Relaxed structures: Pt4Ni5

The outermost plane of Ni on both faces of a (100) film of Pt4Ni5 was replaced by Fe, Co or Cu. The film has 18 atoms in its cell. They relaxed, at the in-plane lattice that an earlier step gave it.

A (100) film of Pt4Ni5, about 8 Å thick ({110} on the underlying cubic axes), spin-polarized, relaxed in PBEsol:
18
Lattice="3.7177 0 0 0 7.8079 0 0 0 19.7067" pbc="T T F"
Pt 0 0 6.599
Ni 0 2.703 6.817
Ni 0 5.105 6.817
Pt 1.859 1.411 7.853
Ni 1.859 3.904 7.864
Pt 1.859 6.397 7.853
Ni 0 2.623 9.192
Ni 0 5.185 9.192
Pt 0 0 9.312
Pt 1.859 3.904 10.394
Ni 1.859 1.281 10.515
Ni 1.859 6.526 10.515
Ni 0 0 11.843
Pt 0 2.493 11.853
Pt 0 5.315 11.853
Ni 1.859 1.201 12.89
Ni 1.859 6.607 12.89
Pt 1.859 3.904 13.107

A (100) film of Pt4Ni5, about 8 Å thick ({110} on the underlying cubic axes), spin-polarized, relaxed in r2SCAN:
18
Lattice="3.7177 0 0 0 7.8079 0 0 0 19.7067" pbc="T T F"
Pt 0 0 6.552
Ni 0 2.696 6.767
Ni 0 5.112 6.767
Pt 1.859 1.408 7.842
Ni 1.859 3.904 7.839
Pt 1.859 6.4 7.842
Ni 0 2.619 9.148
Ni 0 5.189 9.148
Pt 0 0 9.324
Pt 1.859 3.904 10.382
Ni 1.859 1.285 10.559
Ni 1.859 6.523 10.559
Ni 0 0 11.868
Pt 0 2.496 11.865
Pt 0 5.312 11.865
Ni 1.859 1.208 12.94
Ni 1.859 6.6 12.94
Pt 1.859 3.904 13.155

A (100) film of Pt4Ni5, about 8 Å thick ({110} on the underlying cubic axes), with Fe for the outermost Ni, spin-polarized, relaxed in PBEsol:
18
Lattice="3.7177 0 0 0 7.8079 0 0 0 19.5077" pbc="T T F"
Pt 0 0 6.473
Fe 0 2.666 6.671
Fe 0 5.141 6.671
Pt 1.859 1.404 7.736
Ni 1.859 3.904 7.719
Pt 1.859 6.404 7.736
Ni 0 2.62 9.064
Ni 0 5.188 9.064
Pt 0 0 9.236
Pt 1.859 3.904 10.272
Ni 1.859 1.284 10.444
Ni 1.859 6.524 10.444
Ni 0 0 11.788
Pt 0 2.5 11.772
Pt 0 5.308 11.772
Fe 1.859 1.238 12.837
Fe 1.859 6.57 12.837
Pt 1.859 3.904 13.035

A (100) film of Pt4Ni5, about 8 Å thick ({110} on the underlying cubic axes), with Fe for the outermost Ni, spin-polarized, relaxed in r2SCAN:
18
Lattice="3.7177 0 0 0 7.8079 0 0 0 19.5077" pbc="T T F"
Pt 0 0 6.4
Fe 0 2.667 6.62
Fe 0 5.14 6.62
Pt 1.859 1.397 7.71
Ni 1.859 3.904 7.694
Pt 1.859 6.411 7.71
Ni 0 2.611 9.04
Ni 0 5.197 9.04
Pt 0 0 9.25
Pt 1.859 3.904 10.258
Ni 1.859 1.293 10.468
Ni 1.859 6.514 10.468
Ni 0 0 11.814
Pt 0 2.507 11.798
Pt 0 5.301 11.798
Fe 1.859 1.237 12.887
Fe 1.859 6.571 12.887
Pt 1.859 3.904 13.108

A (100) film of Pt4Ni5, about 8 Å thick ({110} on the underlying cubic axes), with Co for the outermost Ni, spin-polarized, relaxed in PBEsol:
18
Lattice="3.7177 0 0 0 7.8079 0 0 0 19.5077" pbc="T T F"
Pt 0 0 6.477
Co 0 2.737 6.729
Co 0 5.071 6.729
Pt 1.859 1.409 7.725
Pt 1.859 6.399 7.725
Ni 1.859 3.904 7.756
Ni 0 2.617 9.093
Ni 0 5.191 9.093
Pt 0 0 9.21
Pt 1.859 3.904 10.298
Ni 1.859 1.287 10.415
Ni 1.859 6.521 10.415
Ni 0 0 11.751
Pt 0 2.495 11.783
Pt 0 5.313 11.783
Co 1.859 1.167 12.779
Co 1.859 6.641 12.779
Pt 1.859 3.904 13.031

A (100) film of Pt4Ni5, about 8 Å thick ({110} on the underlying cubic axes), with Co for the outermost Ni, spin-polarized, relaxed in r2SCAN:
18
Lattice="3.7177 0 0 0 7.8079 0 0 0 19.5077" pbc="T T F"
Pt 0 0 6.399
Co 0 2.742 6.67
Co 0 5.066 6.67
Pt 1.859 1.412 7.686
Pt 1.859 6.396 7.686
Ni 1.859 3.904 7.765
Ni 0 2.614 9.099
Ni 0 5.194 9.099
Pt 0 0 9.197
Pt 1.859 3.904 10.311
Ni 1.859 1.29 10.409
Ni 1.859 6.518 10.409
Ni 0 0 11.743
Pt 0 2.492 11.822
Pt 0 5.316 11.822
Co 1.859 1.162 12.838
Co 1.859 6.646 12.838
Pt 1.859 3.904 13.109

A (100) film of Pt4Ni5, about 8 Å thick ({110} on the underlying cubic axes), with Cu for the outermost Ni, spin-polarized, relaxed in PBEsol:
18
Lattice="3.7177 0 0 0 7.8079 0 0 0 19.5077" pbc="T T F"
Pt 0 0 6.486
Cu 0 2.677 6.609
Cu 0 5.131 6.609
Pt 1.859 1.4 7.77
Ni 1.859 3.904 7.774
Pt 1.859 6.408 7.77
Ni 0 2.62 9.084
Ni 0 5.188 9.084
Pt 0 0 9.23
Pt 1.859 3.904 10.278
Ni 1.859 1.284 10.424
Ni 1.859 6.524 10.424
Ni 0 0 11.734
Pt 0 2.504 11.738
Pt 0 5.304 11.738
Cu 1.859 1.227 12.899
Cu 1.859 6.581 12.899
Pt 1.859 3.904 13.022

A (100) film of Pt4Ni5, about 8 Å thick ({110} on the underlying cubic axes), with Cu for the outermost Ni, spin-polarized, relaxed in r2SCAN (doubtful):
18
Lattice="3.7177 0 0 0 7.8079 0 0 0 19.5077" pbc="T T F"
Pt 0 0 6.415
Cu 0 2.674 6.556
Cu 0 5.134 6.556
Pt 1.859 1.407 7.738
Pt 1.859 6.4 7.738
Ni 1.859 3.904 7.767
Ni 0 2.623 9.06
Ni 0 5.185 9.06
Pt 0 0 9.223
Pt 1.859 3.904 10.284
Ni 1.859 1.281 10.447
Ni 1.859 6.527 10.447
Ni 0 0 11.741
Pt 0 2.496 11.769
Pt 0 5.311 11.769
Cu 1.859 1.23 12.952
Cu 1.859 6.578 12.952
Pt 1.859 3.904 13.093
